Relaxed structures: PbTiO3

In PbTiO3, every Pb atom was replaced by Ca, Sr or Sn. Each began in the structure of PbTiO3, and the atoms and the lattice relaxed within its symmetry.

PbTiO3 (Pm-3m), unstable to distortion according to a learned potential, relaxed in r2SCAN (VASP):
{"group": "Pm-3m", "cell": {"a": 3.928}, "sites": [["O", "3d", 0, 0, 0.5], ["Pb", "1b", 0.5, 0.5, 0.5], ["Ti", "1a", 0, 0, 0]]}

SrTiO3 (Pm-3m), relaxed in r2SCAN (VASP):
{"group": "Pm-3m", "cell": {"a": 3.914}, "sites": [["O", "3d", 0, 0, 0.5], ["Sr", "1b", 0.5, 0.5, 0.5], ["Ti", "1a", 0, 0, 0]]}

SnTiO3 (Pm-3m), unstable to distortion according to a learned potential, relaxed in PBEsol (VASP):
{"group": "Pm-3m", "cell": {"a": 3.902}, "sites": [["O", "3d", 0, 0, 0.5], ["Sn", "1b", 0.5, 0.5, 0.5], ["Ti", "1a", 0, 0, 0]]}

CaTiO3 (Pm-3m), held on the lattice of PbTiO3, relaxed in PBEsol (VASP):
{"group": "Pm-3m", "cell": {"a": 3.921}, "sites": [["Ca", "1b", 0.5, 0.5, 0.5], ["O", "3d", 0, 0, 0.5], ["Ti", "1a", 0, 0, 0]]}
